Orthorhombic InGa3P2Bi2 from first principles

This crystal was built from InGa3P2As2 (Amm2; itself made from GaAs by substitution) by replacing As by Bi.

How was it computed?
The geometry is from r2SCAN (our DFT code, 500 eV cutoff) under symmetry constraints. Values from the hybrid HSE06 (our DFT code) and PBEsol (our DFT code) follow a separate relaxation.

Computing times, on virtual CPUs of a shared AMD EPYC server
Method | k-points | One run
r2SCAN (our DFT code) | 9×6×6 | 1.9 min on 1 CPU
PBEsol (our DFT code) | 9×6×6 | 64 s on 1 CPU
TPSS (VASP) | 9×6×6 | not given
TASK (VASP) | 9×6×6 | not given
HSE06 (our DFT code) | 9×6×6 | 65 s on 8 CPUs
One run is the wall time to compute the 8-atom cell from scratch, at fixed geometry with those k-points, plus any analysis of its bands, orbitals and charges, which differs between methods.

The formation energy's elemental references include orthorhombic P. HSE06 tends to make a metal's bands too wide and its moments too large, so a GGA is often nearer to measurement. The density of states is a broadened average over interpolated bands, and can be 20% or more from the value at the Fermi level itself.

What does the calculation predict?
Property | Method and value
Formation energy (eV/atom) | r2SCAN gives −0.128, HSE06 gives −0.129, PBEsol gives −0.032
Volume per atom (Å³) | r2SCAN gives 27.12, HSE06 gives 27.11, PBEsol gives 26.83
Bulk modulus (GPa) | HSE06 gives 56, PBEsol gives 54
Density of states at E_F (states/eV per atom) | r2SCAN gives 0.04, HSE06 gives 0.01, PBEsol gives 0.11

It has no band gap in r2SCAN. It has none in HSE06 either. Local-orbital optB88-vdW in the program CP2K has no result, as it failed a test of convergence.

What is known of its stability?
At 0 K, r2SCAN finds no imaginary vibration at the zone centre.

Where are the atoms?
data_InGa3P2Bi2
_symmetry_space_group_name_H-M 'Amm2'
_symmetry_Int_Tables_number 38
_cell_length_a 4.247
_cell_length_b 8.401
_cell_length_c 12.16
_cell_angle_alpha 90
_cell_angle_beta 90
_cell_angle_gamma 90
loop_
_atom_site_label
_atom_site_fract_x
_atom_site_fract_y
_atom_site_fract_z
P1 0.5 0 0.3647
P2 0.5 0 0.8769
Ga1 0 0 0.9849
Ga2 0.5 0.2518 0.2657
Bi1 0 0.2437 0.1303
In1 0 0 0.4815